Relaxed structures: V3Si

One point defect at a time was put into V3Si: Si vacancy; V vacancy. The perfect cell has 32 atoms. Its lattice was held, and the atoms relaxed.

A neutral Si vacancy in V3Si (Pm-3n), 32-atom cell, relaxed in PBEsol:
{"group": "Im-3", "cell": {"a": 9.299}, "sites": [["Si", "6b", 0, 0, 0.5], ["Si", "8c", 0.25, 0.25, 0.25], ["V", "24g", 0, 0.1247, 0.2536], ["V", "24g", 0, 0.372, 0.2498]]}

A neutral V vacancy in V3Si (Pm-3n), 32-atom cell, relaxed in PBEsol:
{"group": "I-4m2", "cell": {"a": 9.299, "c": 9.299}, "sites": [["Si", "8i", 0, 0.2437, 0.8764], ["Si", "8i", 0, 0.2528, 0.3778], ["V", "2a", 0, 0, 0], ["V", "2b", 0, 0, 0.5], ["V", "2c", 0, 0.5, 0.25], ["V", "4e", 0, 0, 0.251], ["V", "4f", 0, 0.5, 0.5189], ["V", "16j", 0.1237, 0.2521, 0.1249], ["V", "16j", 0.1268, 0.2469, 0.625]]}
